Crystal record: KNa3Cr2F12 (P-4m2)

The starting structure is that of RbK3Mn2F12 (P-4m2), with Mn replaced by Cr, Rb replaced by K, and K replaced by Na.

Method
VASP relaxed the atoms and the lattice in PBE+U, with PBE PAW potentials (F, Na_pv, K_sv, Cr_pv), a 520 eV cutoff, Gaussian smearing of 0.05 eV, U = 3.7 eV on Cr d and 4×4×3 k-points along the computed cell's own vectors. r2SCAN was run once at that geometry, with no U, from the same starting spins. Its potential for Cr has the 3p shell in the core. The spins are collinear and spin–orbit coupling is left out, so no moment has an orbital part. An atom's moment is the part within a sphere round it, so the atoms' moments needn't add up to the cell's. In a test, such moments on V to Ni lay typically 0.2 to 0.4 μB from measured ordered moments. In a test, a search of spin orders like the one below ended with antiparallel spins for three in four known antiferromagnets, and with parallel ones for seven in eight ferromagnets.

Computing times, on virtual CPUs of a shared Intel Xeon server
Method | k-points | Work | Runs | Total CPU time
PBE+U (VASP) | 4×4×3 | 1 cell of 18 atoms, relaxed | 5 | 49 min
r2SCAN (VASP) | 4×4×3 | 1 cell of 18 atoms, fixed geometry | 1 | 36 min
A total includes any relaxation, mostly from another method's geometry, and further runs for band edges, spin states, other properties or references, whose cells and meshes can differ.

A machine-learned potential finds that the relaxed structure, once disturbed, distorts and gains about 54 meV per atom or more. The PBE+U formation energy is against the pure elements, each relaxed by the same method but with no U on Cr. It includes the fitted corrections of Wang et al. (2021) that the Materials Project uses: −0.462 eV for each F and −1.999 eV for each Cr. In a test on known compounds, such values lay typically 0.05 eV per atom from measured enthalpies, and over 0.18 in one case of ten. It doesn't show whether the crystal is stable against other compounds.

Structure
The crystal is tetragonal, P-4m2 (No. 115), with a = 5.753 Å, c = 7.757 Å. These and the sites are of the conventional cell, and the computed one has 18 atoms.

Element | Site | Position | Spin moment in PBE+U (μB) | Spin moment in r2SCAN (μB)
F | 2g | 0, 1/2, 0.4762 | −0.01 | −0.01
F | 2g | 0, 1/2, 0.0037 | −0.02 | −0.02
F | 8l | 0.2262, 0.2685, 0.2379 | 0.00 | 0.01
Na | 1a | 0, 0, 0 | 0.00 | 0.00
Na | 1b | 1/2, 1/2, 0 | 0.00 | 0.00
Na | 1d | 0, 0, 1/2 | 0.00 | 0.00
K | 1c | 1/2, 1/2, 1/2 | 0.00 | 0.00
Cr | 2g | 0, 1/2, 0.2382 | 2.00 | 1.95

Results
Property | Method and value
Net spin moment of the 18-atom cell | PBE+U gives 4.00 μB, r2SCAN gives 4.00 μB
Formation energy | PBE+U gives −2.856 eV/atom
Volume | PBE+U gives 14.26 Å³ per atom

In PBE+U the state given has parallel spins, and a gap at the computed k-points. Its spins started with sizes of 4 μB on Cr. The crystal was first relaxed from a start with parallel spins, and one other pattern of signs was then tried at that geometry. The first state is the one given. The other had antiparallel spins that cancel, and lay within 1 meV per atom of Cr of it, above or below. So small a difference leaves the true order open. The relaxation kept the symmetry of the atoms and their starting spins. Any distortions of under 0.02 Å were then averaged out.